Hexagonal Ti3Ru3Si2Ge from first principles

This crystal was built from TiPdGe (P-62m) by replacing 66.7% of the Ge by Si in an ordered pattern, then replacing Pd by Ru.

Structure relaxed by r2SCAN in the program VASP. Also run on that structure: the hybrid HSE06 (VASP). Relaxed separately: PBEsol (Quantum ESPRESSO) and the machine-learned potential MACE-MPA-0.

Computing times, on virtual CPUs of a shared Intel Xeon server
Method | k-points | One run
r2SCAN (VASP) | 5×5×8 | not given
PBEsol (Quantum ESPRESSO) | 5×5×8 | 2.1 min on 4 CPUs
MGGAC (VASP) | 5×5×8 | not given
rSCAN (VASP) | 5×5×8 | not given
HSE06 (VASP) | 6×6×8 | not given
MACE-MPA-0 | n/a | under 1 s on 1 CPU
One run is the wall time to compute the 9-atom cell from scratch, at fixed geometry with those k-points, plus any analysis of its bands, orbitals and charges, which differs between methods. HSE06 (VASP) takes its exact exchange from every second k-point along each axis.

A machine-learned potential finds that this structure, once disturbed, distorts and gains at least 28 meV per atom. HSE06 tends to make a metal's bands too wide and its moments too large, so a GGA is often nearer to measurement. The density of states is a broadened average over interpolated bands, and can be 20% or more from the value at the Fermi level itself.

{"space_group": "P-6 (No. 174)", "abc_angstrom": [6.528, 6.528, 3.512], "angles": [90, 90, 120], "sites": [["Ti", "3j", 0.0078, 0.4166, 0], ["Si", "1a", 0, 0, 0], ["Si", "1d", 0.3333, 0.6667, 0.5], ["Ge", "1f", 0.6667, 0.3333, 0.5], ["Ru", "3k", 0.2451, 0.2525, 0.5]]}

At 0 K, MACE-MPA-0 finds no imaginary vibration in a supercell of 18 atoms.

Method | Formation energy (eV/atom) | Volume per atom (Å³) | Bulk modulus (GPa) | Density of states at E_F (states/eV per atom)
r2SCAN | −0.846 | 14.40 | n/a | 0.59
HSE06 | n/a | n/a | n/a | 0.38
PBEsol | −0.835 | 14.13 | n/a | 0.67
MACE-MPA-0 | −0.810 | 14.55 | 197 | n/a

It has no band gap in r2SCAN, and the states at the Fermi level are mainly Ti d and Ru d. It has none in HSE06 either.